Relaxed structures: Ti3Mo3Al2

Films of Ti3Mo3Al2 with (10-10) faces were cut to different thicknesses. Each has the bulk's composition, and bare surfaces. Indices refer to the conventional cell of the ordered crystal (R32). On the cubic axes of the simpler crystal in which Ti and Mo aren't told apart, (10-10) is of the type {211}. The in-plane lattice was held at the bulk's, and all atoms relaxed.

The (10-10) surface of Ti3Mo3Al2 (R32), 4.1 Å film, relaxed in r2SCAN:
16
Lattice="7.1016 0 0 0 8.624 0 0 0 16.0312" pbc="T T F"
Al 3.545 0.846 6.746
Ti 5.987 4.531 6.666
Al 3.218 5.375 6.975
Mo 1.462 7.85 6.976
Ti 6.421 1.273 7.195
Ti 5.286 7.397 7.223
Mo 1.722 3.07 7.257
Mo 4.316 3.022 7.976
Mo 0.765 5.602 8.055
Ti 1.735 1.227 8.808
Mo 5.273 5.554 8.774
Ti 2.87 7.351 8.836
Mo 5.013 0.774 9.055
Al 6.769 3.249 9.056
Al 7.096 7.778 9.285
Ti 2.437 4.093 9.365

The (10-10) surface of Ti3Mo3Al2 (R32), 4.1 Å film, relaxed in PBEsol:
16
Lattice="7.0537 0 0 0 8.5583 0 0 0 16.0312" pbc="T T F"
Al 3.532 0.815 6.726
Ti 5.932 4.428 6.68
Al 3.187 5.345 6.949
Mo 1.42 7.821 7.003
Ti 6.391 1.259 7.225
Mo 1.691 3.031 7.248
Ti 5.32 7.3 7.209
Mo 4.269 3 7.966
Mo 0.743 5.558 8.065
Ti 1.793 1.259 8.822
Mo 5.218 5.527 8.784
Ti 2.865 7.3 8.806
Mo 4.946 0.738 9.029
Al 6.714 3.214 9.082
Al 0.005 7.743 9.306
Ti 2.405 4.131 9.351

The (10-10) surface of Ti3Mo3Al2 (R32), 6.1 Å film, relaxed in r2SCAN:
24
Lattice="7.1016 0 0 0 8.624 0 0 0 18.0673" pbc="T T F"
Ti 6.193 4.378 6.611
Mo 0.95 8.256 6.672
Al 3.45 0.859 6.971
Mo 1.755 3.132 7.088
Al 3.544 5.112 7.069
Ti 5.401 7.343 7.097
Ti 6.364 1.412 7.441
Mo 0.828 5.741 7.597
Mo 4.477 2.771 8.572
Ti 2.589 7.302 8.604
Ti 1.692 1.437 9.034
Al 7.075 3.542 8.997
Mo 5.376 5.749 9.034
Al 7.075 7.956 9.071
Mo 4.477 0.104 9.495
Ti 2.589 4.197 9.464
Mo 0.828 5.757 10.471
Ti 6.364 1.463 10.626
Ti 5.401 4.155 10.97
Al 3.544 6.387 10.998
Mo 1.755 8.366 10.979
Al 3.45 2.016 11.096
Mo 0.95 3.243 11.395
Ti 6.193 7.121 11.456

The (10-10) surface of Ti3Mo3Al2 (R32), 6.1 Å film, relaxed in PBEsol:
24
Lattice="7.0537 0 0 0 8.5583 0 0 0 18.0673" pbc="T T F"
Ti 6.19 4.339 6.61
Mo 0.936 8.293 6.707
Al 3.438 0.865 6.979
Mo 1.704 3.073 7.097
Al 3.527 5.037 7.081
Ti 5.362 7.273 7.095
Ti 6.327 1.42 7.432
Mo 0.818 5.7 7.606
Mo 4.449 2.754 8.605
Ti 2.561 7.237 8.593
Ti 1.695 1.426 9.034
Al 7.018 3.515 9.003
Mo 5.341 5.706 9.034
Al 7.018 7.896 9.064
Mo 4.449 0.099 9.463
Ti 2.561 4.174 9.475
Mo 0.818 5.711 10.462
Ti 6.327 1.433 10.636
Ti 5.362 4.138 10.973
Al 3.527 6.374 10.986
Mo 1.704 8.338 10.97
Al 3.438 1.988 11.088
Mo 0.936 3.118 11.36
Ti 6.19 7.072 11.457

The (10-10) surface of Ti3Mo3Al2 (R32), 8.1 Å film, relaxed in r2SCAN:
32
Lattice="7.1016 0 0 0 8.624 0 0 0 20.1034" pbc="T T F"
Ti 6.209 4.301 6.676
Mo 0.993 8.354 6.749
Al 3.503 0.858 6.952
Al 3.538 5.138 7.012
Ti 5.474 7.337 7.036
Mo 1.773 3.11 7.133
Ti 6.287 1.39 7.538
Mo 0.809 5.732 7.66
Mo 4.417 2.88 8.434
Ti 2.601 7.255 8.536
Mo 5.367 5.782 8.95
Ti 1.718 1.393 8.955
Al 7.068 3.569 9.13
Al 7.088 7.897 9.147
Ti 2.605 4.278 9.434
Mo 4.465 0.026 9.469
Mo 0.914 5.724 10.635
Ti 6.156 1.471 10.67
Al 3.518 2.18 10.974
Al 3.537 6.476 10.956
Ti 5.268 4.357 11.148
Mo 1.817 8.591 11.154
Ti 6.152 7.119 11.567
Mo 0.866 2.869 11.67
Mo 4.36 0.018 12.444
Ti 2.736 4.359 12.565
Mo 5.324 2.639 12.971
Al 7.089 0.611 13.091
Ti 1.924 7.037 13.067
Al 7.054 4.892 13.152
Ti 2.658 1.449 13.428
Mo 4.543 6.02 13.354

The (10-10) surface of Ti3Mo3Al2 (R32), 8.1 Å film, relaxed in PBEsol:
32
Lattice="7.0537 0 0 0 8.5583 0 0 0 20.1034" pbc="T T F"
Ti 6.184 4.25 6.697
Mo 0.985 8.405 6.808
Al 3.504 0.861 6.972
Al 3.509 5.083 7.007
Ti 5.454 7.268 7.04
Mo 1.726 3.054 7.157
Ti 6.255 1.397 7.563
Mo 0.785 5.681 7.675
Mo 4.394 2.876 8.45
Ti 2.582 7.19 8.514
Mo 5.329 5.733 8.942
Ti 1.72 1.383 8.976
Al 7.021 3.537 9.154
Al 7.036 7.839 9.168
Ti 2.575 4.252 9.427
Mo 4.425 0.015 9.483
Mo 0.898 5.691 10.62
Ti 6.102 1.453 10.677
Al 3.494 2.169 10.95
Al 3.509 6.425 10.935
Ti 5.247 4.323 11.127
Mo 1.802 8.531 11.161
Ti 6.109 7.074 11.589
Mo 0.867 2.83 11.653
Mo 4.311 0.025 12.428
Ti 2.728 4.309 12.54
Mo 5.253 2.652 12.947
Al 7.036 0.623 13.096
Al 7.031 4.845 13.132
Ti 1.927 6.996 13.063
Mo 4.512 5.859 13.295
Ti 2.657 1.455 13.407

The (10-10) surface of Ti3Mo3Al2 (R32), 10.2 Å film, relaxed in r2SCAN:
40
Lattice="7.1016 0 0 0 8.624 0 0 0 22.1395" pbc="T T F"
Ti 6.202 4.307 6.653
Mo 1.012 8.332 6.733
Al 3.532 0.852 6.959
Al 3.544 5.129 7.027
Ti 5.473 7.321 7.045
Mo 1.765 3.115 7.137
Ti 6.304 1.401 7.506
Mo 0.822 5.745 7.64
Mo 4.433 2.88 8.476
Ti 2.619 7.246 8.572
Ti 1.738 1.402 8.935
Mo 5.355 5.796 8.963
Al 7.065 3.581 9.091
Al 7.088 7.917 9.121
Mo 4.46 0.023 9.502
Ti 2.599 4.273 9.456
Ti 6.145 1.459 10.614
Mo 0.888 5.751 10.561
Mo 1.796 0 11.07
Al 3.522 2.135 11.054
Ti 5.304 4.312 11.07
Al 3.522 6.489 11.085
Ti 6.145 7.165 11.526
Mo 0.888 2.873 11.579
Mo 4.46 8.601 12.638
Ti 2.599 4.351 12.684
Al 7.088 0.707 13.019
Al 7.065 5.043 13.048
Mo 5.355 2.828 13.176
Ti 1.738 7.222 13.204
Ti 2.619 1.378 13.567
Mo 4.433 5.744 13.663
Mo 0.822 2.879 14.5
Ti 6.304 7.223 14.633
Mo 1.765 5.509 15.002
Ti 5.473 1.303 15.094
Al 3.544 3.495 15.113
Al 3.532 7.772 15.181
Mo 1.012 0.292 15.407
Ti 6.202 4.317 15.487

The (10-10) surface of Ti3Mo3Al2 (R32), 10.2 Å film, relaxed in PBEsol:
40
Lattice="7.0537 0 0 0 8.5583 0 0 0 22.1395" pbc="T T F"
Ti 6.19 4.261 6.678
Mo 1.013 8.367 6.792
Al 3.525 0.872 6.986
Al 3.517 5.065 7.041
Ti 5.436 7.262 7.062
Mo 1.709 3.065 7.164
Ti 6.272 1.417 7.532
Mo 0.801 5.698 7.655
Mo 4.416 2.866 8.532
Ti 2.599 7.187 8.555
Ti 1.738 1.396 8.965
Mo 5.319 5.75 8.962
Al 7.017 3.556 9.127
Al 7.036 7.868 9.136
Mo 4.422 0.022 9.523
Ti 2.577 4.242 9.463
Ti 6.096 1.45 10.621
Mo 0.886 5.718 10.551
Mo 1.79 0 11.07
Al 3.498 2.124 11.072
Ti 5.258 4.279 11.07
Al 3.498 6.435 11.068
Ti 6.096 7.108 11.518
Mo 0.886 2.84 11.589
Mo 4.422 8.536 12.616
Ti 2.577 4.316 12.676
Al 7.036 0.69 13.004
Al 7.017 5.002 13.013
Mo 5.319 2.808 13.177
Ti 1.738 7.163 13.174
Ti 2.599 1.372 13.585
Mo 4.416 5.692 13.608
Mo 0.801 2.861 14.484
Ti 6.272 7.141 14.607
Mo 1.709 5.493 14.976
Ti 5.436 1.296 15.077
Al 3.517 3.494 15.098
Al 3.525 7.686 15.154
Mo 1.013 0.192 15.348
Ti 6.19 4.298 15.461
